Relaxed structures: SrSe2

In SrSe2, every Sr atom was replaced by Ca or Ba. Each began in the structure of SrSe2, and the atoms and the lattice relaxed within its symmetry.

SrSe2 (C2/c), relaxed in vdW-DF3-opt2 (Quantum ESPRESSO):
{"group": "C2/c", "cell": {"a": 9.51, "b": 4.7, "c": 8.77, "beta": 119.1}, "sites": [["Se", "8f", 0.1535, 0.3809, 0.533], ["Sr", "4e", 0, 0.1221, 0.75]]}

CaSe2 (C2/c), relaxed in vdW-DF3-opt2 (Quantum ESPRESSO):
{"group": "C2/c", "cell": {"a": 9.352, "b": 4.51, "c": 8.366, "beta": 120.89}, "sites": [["Ca", "4e", 0, 0.1228, 0.75], ["Se", "8f", 0.1523, 0.3832, 0.5366]]}

BaSe2 (C2/c), relaxed in HSE06 (our DFT code):
{"group": "C2/c", "cell": {"a": 9.774, "b": 4.977, "c": 9.394, "beta": 117.94}, "sites": [["Ba", "4e", 0, 0.1285, 0.25], ["Se", "8f", 0.1563, 0.3701, 0.0242]]}

BaSe2 (C2/c), relaxed in PBEsol (our DFT code):
{"group": "C2/c", "cell": {"a": 9.478, "b": 4.858, "c": 9.255, "beta": 116.61}, "sites": [["Ba", "4e", 0, 0.1199, 0.25], ["Se", "8f", 0.1528, 0.3806, 0.0268]]}

BaSe2 (C2/c), relaxed in LDA (GPAW):
{"group": "C2/c", "cell": {"a": 9.384, "b": 4.811, "c": 9.152, "beta": 116.09}, "sites": [["Ba", "4e", 0, 0.1166, 0.25], ["Se", "8f", 0.1519, 0.3839, 0.0267]]}

BaSe2 (C2/c), relaxed in vdW-DF3-opt2 (Quantum ESPRESSO):
{"group": "C2/c", "cell": {"a": 9.69, "b": 4.896, "c": 9.301, "beta": 117.2}, "sites": [["Ba", "4e", 0, 0.1221, 0.25], ["Se", "8f", 0.1546, 0.3776, 0.0282]]}

BaSe2 (C2/c), relaxed in AM05 (SIESTA):
{"group": "C2/c", "cell": {"a": 9.604, "b": 4.879, "c": 9.297, "beta": 116.53}, "sites": [["Ba", "4e", 0, 0.1191, 0.25], ["Se", "8f", 0.1532, 0.3844, 0.0284]]}

CaSe2 (C2/c), held on the lattice of SrSe2, relaxed in HSE06 (our DFT code):
{"group": "C2/c", "cell": {"a": 9.587, "b": 4.756, "c": 8.867, "beta": 119.09}, "sites": [["Ca", "4e", 0, 0.1407, 0.75], ["Se", "8f", 0.1582, 0.384, 0.529]]}

CaSe2 (C2/c), held on the lattice of SrSe2, relaxed in PBEsol (our DFT code):
{"group": "C2/c", "cell": {"a": 9.349, "b": 4.68, "c": 8.746, "beta": 118.71}, "sites": [["Ca", "4e", 0, 0.1342, 0.75], ["Se", "8f", 0.1537, 0.3876, 0.5327]]}

CaSe2 (C2/c), held on the lattice of SrSe2, relaxed in r2SCAN (our DFT code):
{"group": "C2/c", "cell": {"a": 9.592, "b": 4.757, "c": 8.856, "beta": 119.2}, "sites": [["Ca", "4e", 0, 0.1384, 0.75], ["Se", "8f", 0.1575, 0.3838, 0.5302]]}

CaSe2 (C2/c), held on the lattice of SrSe2, relaxed in LDA (GPAW):
{"group": "C2/c", "cell": {"a": 9.262, "b": 4.627, "c": 8.644, "beta": 118.86}, "sites": [["Ca", "4e", 0, 0.1314, 0.75], ["Se", "8f", 0.1525, 0.387, 0.5333]]}

CaSe2 (C2/c), held on the lattice of SrSe2, relaxed in vdW-DF3-opt2 (Quantum ESPRESSO):
{"group": "C2/c", "cell": {"a": 9.51, "b": 4.7, "c": 8.77, "beta": 119.1}, "sites": [["Ca", "4e", 0, 0.1324, 0.75], ["Se", "8f", 0.1547, 0.3862, 0.5331]]}

CaSe2 (C2/c), held on the lattice of SrSe2, relaxed in AM05 (SIESTA):
{"group": "C2/c", "cell": {"a": 9.498, "b": 4.688, "c": 8.794, "beta": 118.56}, "sites": [["Ca", "4e", 0, 0.1399, 0.75], ["Se", "8f", 0.1554, 0.393, 0.5341]]}
